Relaxed structures: TiO

In TiO, every O atom was replaced by C or N. Each began in the structure of TiO, and the atoms and the lattice relaxed within its symmetry.

TiC (P6/mmm), unstable to distortion according to a learned potential, relaxed in r2SCAN:
{"group": "P6/mmm", "cell": {"a": 4.787, "c": 3.218}, "sites": [["C", "3f", 0, 0.5, 0], ["Ti", "1a", 0, 0, 0], ["Ti", "2d", "1/3", "2/3", 0.5]]}

TiC (P6/mmm), unstable to distortion according to a learned potential, relaxed in PBEsol:
{"group": "P6/mmm", "cell": {"a": 4.699, "c": 3.24}, "sites": [["C", "3f", 0, 0.5, 0], ["Ti", "1a", 0, 0, 0], ["Ti", "2d", "1/3", "2/3", 0.5]]}

TiC (P6/mmm), held on the lattice of TiO, relaxed in r2SCAN:
{"group": "P6/mmm", "cell": {"a": 4.978, "c": 2.868}, "sites": [["C", "3f", 0, 0.5, 0], ["Ti", "1a", 0, 0, 0], ["Ti", "2d", "1/3", "2/3", 0.5]]}

TiC (P6/mmm), held on the lattice of TiO, relaxed in PBEsol:
{"group": "P6/mmm", "cell": {"a": 4.957, "c": 2.837}, "sites": [["C", "3f", 0, 0.5, 0], ["Ti", "1a", 0, 0, 0], ["Ti", "2d", "1/3", "2/3", 0.5]]}
